Computed properties of ZrNbVGe6 (P2)

This crystal was built from Zr2MoGe6 (C222) by replacing Mo by V, then replacing 50% of the Zr by Nb in an ordered pattern.

How was it computed?
We optimised the atoms and lattice with plane-wave r2SCAN in our DFT code, keeping the symmetry. For comparison we relaxed it with the hybrid HSE06 (our DFT code), PBEsol (our DFT code) and the machine-learned potential PET-OMat-S.

Computing times, on virtual CPUs of a shared AMD EPYC server
Method | k-points | One run
r2SCAN (our DFT code) | 8×8×5 | 2.3 min on 1 CPU
r2SCAN (GPAW) | 8×8×5 | not given
PBEsol (our DFT code) | 8×8×5 | 1.7 min on 1 CPU
r2SCAN+SOC (our DFT code) | 8×8×5 | 3 min on 2 CPUs
HSE06 (our DFT code) | 8×8×5 | 93 s on 8 CPUs
HSE12s (our DFT code) | 8×8×5 | 97 s on 8 CPUs
PET-OMat-S | n/a | under 1 s on 1 CPU
One run is the wall time to compute the 9-atom cell from scratch, at fixed geometry with those k-points, plus any analysis of its bands, orbitals and charges, which differs between methods.

HSE06 tends to make a metal's bands too wide and its moments too large, so a GGA is often nearer to measurement. The density of states is a broadened average over interpolated bands, and can be 20% or more from the value at the Fermi level itself.

Where are the atoms?
The crystal is monoclinic (P2). Its primitive cell in POSCAR format:
ZrNbVGe6
1.0
2.47 -4.3334 0
2.4899 4.3448 0
0 0 6.7933
Ge Nb Zr V
6 1 1 1
Direct
0.6692 0.338 0.9957
0.3308 0.662 0.9957
0.8221 0.665 0.327
0.1779 0.335 0.327
0.6736 0.8317 0.6774
0.3264 0.1683 0.6774
0 0.5 0.6634
0.5 0 0.3355
0 0 0.001

What is known of its stability?
At 0 K, PET-OMat-S finds no imaginary vibration in a supercell of 72 atoms. Its r2SCAN energy of mixing from Zr2VGe6 and Nb2VGe6 in the C222 structure is −4 meV/atom.

What does the calculation predict?
Property | Method and value
Formation energy (eV/atom) | r2SCAN gives −0.309, HSE06 gives −0.370, PBEsol gives −0.433, PET-OMat-S gives −0.331
Volume per atom (Å³) | r2SCAN gives 16.24, HSE06 gives 16.04, PBEsol gives 15.92, PET-OMat-S gives 16.60
Bulk modulus (GPa) | PET-OMat-S gives 130
Density of states within 0.4 eV of E_F (states/eV per atom) | r2SCAN gives 0.33, HSE06 gives 0.26, PBEsol gives 0.35

It has no band gap in r2SCAN. It has none in HSE06 or HSE12s either.